Crystal record: Pt2PdSi2 (P4/mbm)

Pt2PdSi2 was derived from Co2PdSi2 (P4/mbm) by replacing Co by Pt.

Method
VASP relaxed the cell in r2SCAN, with PBE PAW potentials (Si, Pd, Pt), a 450 eV cutoff, Gaussian smearing of 0.1 eV. A copy was also relaxed with PBEsol (VASP) and the machine-learned potential PET-OMat-S.

Computing times, on virtual CPUs of a shared Intel Xeon server
Method | k-points | One run
r2SCAN (VASP) | 5×5×12 | not given
r2SCAN (GPAW) | 5×5×12 | 3.6 min on 8 CPUs
PBEsol (VASP) | 5×5×12 | not given
rMS-RPBEl (VASP) | 5×5×12 | not given
r2SCAN+rVV10 (VASP) | 5×5×12 | not given
HSE06 (VASP) | 6×6×12 | not given
PET-OMat-S | n/a | under 1 s on 1 CPU
PBEsol+DMFT (w2dynamics) | 12×6×6 | not given
One run is the wall time to compute the 10-atom cell from scratch, at fixed geometry with those k-points, plus any analysis of its bands, orbitals and charges, which differs between methods. HSE06 (VASP) takes its exact exchange from every second k-point along each axis. DMFT's k-points and times are for primitive cells, which can have fewer atoms, and one run covers its bands and all the iterations of its loop.

The density of states is a broadened average over interpolated bands, and can be 20% or more from the value at the Fermi level itself.

Structure
The crystal is tetragonal (P4/mbm). Its primitive cell in POSCAR format:
Pt2PdSi2
1.0
0 0 6.8639
-6.8639 0 0
0 -3.0555 0
Si Pt Pd
4 4 2
Direct
0.3486 0.8486 0.5
0.6514 0.1514 0.5
0.1514 0.3486 0.5
0.8486 0.6514 0.5
0.1431 0.6431 0
0.8569 0.3569 0
0.3569 0.1431 0
0.6431 0.8569 0
0 0 0.5
0.5 0.5 0.5

Stability
At 0 K, PET-OMat-S finds it unstable, with imaginary vibration in a supercell of 20 atoms (down to 33i cm⁻¹).

Properties
Method | Formation energy (eV/atom) | Volume per atom (Å³) | Bulk modulus (GPa) | Density of states at E_F (states/eV per atom)
r2SCAN | −0.498 | 14.40 | n/a | 0.13
PBEsol | −0.565 | 14.21 | n/a | 0.14
PET-OMat-S | −0.503 | 14.73 | 185 | n/a

It has no band gap in r2SCAN, and the states at the Fermi level are mainly Pt d and Pd d. It has none in HSE06 either. Dynamical mean-field theory (PBEsol+DMFT in w2dynamics; U = 5.1 eV and J = 0.7 eV on Pd d) describes the paramagnet at 600 K. Such results depend on U and J. The paramagnet is a Fermi liquid. It has a mass enhancement of 1.0 and no large unscreened d moment.